Relaxed structures: Zr2Mo2C3Si

The amount of Al in Zr2Mo2C3Si was varied, by putting it in place of one Si atom in cells of 48 and 32 atoms. In each cell the atoms and the lattice relaxed.

Al substituting for Si in Zr2Mo2C3Si (P63mc), 16.7% Al, relaxed in r2SCAN:
{"group": "P31m", "cell": {"a": 5.542, "c": 23.36}, "sites": [["Al", "1a", 0, 0, 0.7554], ["C", "1a", 0, 0, 0.1103], ["C", "1a", 0, 0, 0.3817], ["C", "2b", "1/3", "2/3", 0.1098], ["C", "2b", "1/3", "2/3", 0.3816], ["C", "3c", 0, 0.332, 0.0055], ["C", "3c", 0, 0.3343, 0.5018], ["C", "3c", 0, 0.667, 0.8857], ["C", "3c", 0, 0.6678, 0.6064], ["Mo", "1a", 0, 0, 0.5555], ["Mo", "2b", "1/3", "2/3", 0.5548], ["Mo", "3c", 0, 0.3334, 0.3336], ["Mo", "3c", 0, 0.3536, 0.8374], ["Mo", "3c", 0, 0.6698, 0.0591], ["Si", "2b", "1/3", "2/3", 0.7566], ["Si", "3c", 0, 0.667, 0.2562], ["Zr", "1a", 0, 0, 0.9431], ["Zr", "2b", "1/3", "2/3", 0.947], ["Zr", "3c", 0, 0.3338, 0.1643], ["Zr", "3c", 0, 0.3375, 0.6604], ["Zr", "3c", 0, 0.6669, 0.4411]]}

Al substituting for Si in Zr2Mo2C3Si (P63mc), 16.7% Al, relaxed in PBEsol:
{"group": "P31m", "cell": {"a": 5.488, "c": 23.306}, "sites": [["Al", "1a", 0, 0, 0.7555], ["C", "1a", 0, 0, 0.1095], ["C", "1a", 0, 0, 0.3821], ["C", "2b", "1/3", "2/3", 0.1092], ["C", "2b", "1/3", "2/3", 0.3821], ["C", "3c", 0, 0.3325, 0.0055], ["C", "3c", 0, 0.3341, 0.5021], ["C", "3c", 0, 0.6677, 0.6062], ["C", "3c", 0, 0.6685, 0.8856], ["Mo", "1a", 0, 0, 0.5554], ["Mo", "2b", "1/3", "2/3", 0.5549], ["Mo", "3c", 0, 0.3334, 0.3346], ["Mo", "3c", 0, 0.3494, 0.838], ["Mo", "3c", 0, 0.6679, 0.0586], ["Si", "2b", "1/3", "2/3", 0.7563], ["Si", "3c", 0, 0.6669, 0.256], ["Zr", "1a", 0, 0, 0.9438], ["Zr", "2b", "1/3", "2/3", 0.9461], ["Zr", "3c", 0, 0.3336, 0.1637], ["Zr", "3c", 0, 0.3374, 0.6603], ["Zr", "3c", 0, 0.6669, 0.4416]]}

Al substituting for Si in Zr2Mo2C3Si (P63mc), 25% Al, relaxed in r2SCAN:
32
Lattice="0 1.5978 -2.7674 0 1.5978 2.7674 46.9536 0 0" pbc="T T T"
C 2.458 1.598 -0.922
C 8.825 1.598 -0.922
Mo 12.882 1.598 -0.922
Al 17.752 1.598 -0.922
Zr 22.335 1.598 -0.922
C 26.191 1.598 -0.922
C 32.56 1.598 -0.922
Mo 36.616 1.598 -0.922
Si 41.23 1.598 -0.922
Zr 45.561 1.598 -0.922
C 0.021 0 0
Zr 3.732 0 0
Mo 7.701 0 0
C 11.634 0 0
Zr 15.349 0 0
Mo 19.826 0 0
C 23.754 0 0
Zr 27.467 0 0
Mo 31.438 0 0
C 35.368 0 0
Zr 39.078 0 0
Mo 43.044 0 0
Mo 1.269 1.598 0.922
Si 5.883 1.598 0.922
Zr 10.214 1.598 0.922
C 14.1 1.598 0.922
C 20.942 1.598 0.922
Mo 25.008 1.598 0.922
Si 29.622 1.598 0.922
Zr 33.952 1.598 0.922
C 37.803 1.598 0.922
C 44.168 1.598 0.922

Al substituting for Si in Zr2Mo2C3Si (P63mc), 25% Al, relaxed in PBEsol:
32
Lattice="0 1.5827 -2.7413 0 1.5827 2.7413 46.8203 0 0" pbc="T T T"
C 2.444 1.583 -0.914
C 8.813 1.583 -0.914
Mo 12.849 1.583 -0.914
Al 17.696 1.583 -0.914
Zr 22.267 1.583 -0.914
C 26.101 1.583 -0.914
C 32.47 1.583 -0.914
Mo 36.504 1.583 -0.914
Si 41.107 1.583 -0.914
Zr 45.437 1.583 -0.914
C 0.026 0 0
Zr 3.716 0 0
Mo 7.703 0 0
C 11.611 0 0
Zr 15.303 0 0
Mo 19.776 0 0
C 23.683 0 0
Zr 27.374 0 0
Mo 31.362 0 0
C 35.268 0 0
Zr 38.957 0 0
Mo 42.94 0 0
Mo 1.263 1.583 0.914
Si 5.866 1.583 0.914
Zr 10.199 1.583 0.914
C 14.058 1.583 0.914
C 20.88 1.583 0.914
Mo 24.924 1.583 0.914
Si 29.528 1.583 0.914
Zr 33.858 1.583 0.914
C 37.685 1.583 0.914
C 44.049 1.583 0.914
